Relaxed structures: CSi2O6

In CSi2O6 at 12 GPa, every C atom was replaced by Ti, Sn or Hf. Each began in the structure of CSi2O6, and the atoms and the lattice relaxed at 12 GPa within its symmetry.

CSi2O6 (C222), at 12 GPa, relaxed in PBE (VASP):
{"group": "C222", "cell": {"a": 4.749, "b": 8.016, "c": 5.213}, "sites": [["C", "2b", 0, 0.5, 0], ["O", "4h", 0, 0.1836, 0.5], ["O", "8l", 0.1779, 0.4087, 0.15], ["Si", "4k", 0.25, 0.25, 0.3223]]}

TiSi2O6 (C222), at 12 GPa, relaxed in PBE (VASP):
{"group": "C222", "cell": {"a": 5.015, "b": 8.925, "c": 5.785}, "sites": [["O", "4h", 0, 0.2171, 0.5], ["O", "8l", 0.2206, 0.3954, 0.1782], ["Si", "4k", 0.25, 0.25, 0.3391], ["Ti", "2b", 0, 0.5, 0]]}
